Relaxed structures: Co2Pt5Ni3

Biaxial strain was applied to Co2Pt5Ni3 in the (001) plane. Positive strain is tensile. Indices refer to the conventional cell of the ordered crystal (C2/m). On the tetragonal axes of the simpler crystal in which Co and Ni aren't told apart, (001) is of the type {111}. The atoms and the rest of the lattice relaxed, so that the only stress is the imposed one.

Co2Pt5Ni3 (C2/m), -0.8% biaxial strain in the (001) plane, spin-polarized, relaxed in PBEsol (VASP):
{"group": "C2/m", "cell": {"a": 8.08, "b": 3.75, "c": 8.436, "beta": 92.44}, "sites": [["Co", "4i", 0.1002, 0.5, 0.8003], ["Ni", "2a", 0, 0, 0], ["Ni", "4i", 0.1984, 0, 0.6007], ["Pt", "2d", 0, 0.5, 0.5], ["Pt", "4i", 0.1001, 0, 0.2994], ["Pt", "4i", 0.2002, 0.5, 0.0999]]}

Co2Pt5Ni3 (C2/m), +0.8% biaxial strain in the (001) plane, spin-polarized, relaxed in PBEsol (VASP):
{"group": "C2/m", "cell": {"a": 8.211, "b": 3.811, "c": 8.31, "beta": 91.93}, "sites": [["Co", "4i", 0.1003, 0.5, 0.8002], ["Ni", "2a", 0, 0, 0], ["Ni", "4i", 0.1981, 0, 0.6006], ["Pt", "2d", 0, 0.5, 0.5], ["Pt", "4i", 0.1001, 0, 0.2994], ["Pt", "4i", 0.2002, 0.5, 0.0999]]}

Co2Pt5Ni3 (C2/m), +1.6% biaxial strain in the (001) plane, spin-polarized, relaxed in PBEsol (VASP):
{"group": "C2/m", "cell": {"a": 8.276, "b": 3.841, "c": 8.251, "beta": 91.6}, "sites": [["Co", "4i", 0.1004, 0.5, 0.8002], ["Ni", "2a", 0, 0, 0], ["Ni", "4i", 0.198, 0, 0.6006], ["Pt", "2d", 0, 0.5, 0.5], ["Pt", "4i", 0.1001, 0, 0.2993], ["Pt", "4i", 0.2002, 0.5, 0.1]]}

Co2Pt5Ni3 (C2/m), +1.6% biaxial strain in the (001) plane, other dimensions held, spin-polarized, relaxed in PBEsol (VASP):
{"group": "C2/m", "cell": {"a": 8.276, "b": 3.841, "c": 8.371, "beta": 92.25}, "sites": [["Co", "4i", 0.1004, 0.5, 0.8001], ["Ni", "2a", 0, 0, 0], ["Ni", "4i", 0.1979, 0, 0.6008], ["Pt", "2d", 0, 0.5, 0.5], ["Pt", "4i", 0.1001, 0, 0.2993], ["Pt", "4i", 0.2001, 0.5, 0.0999]]}
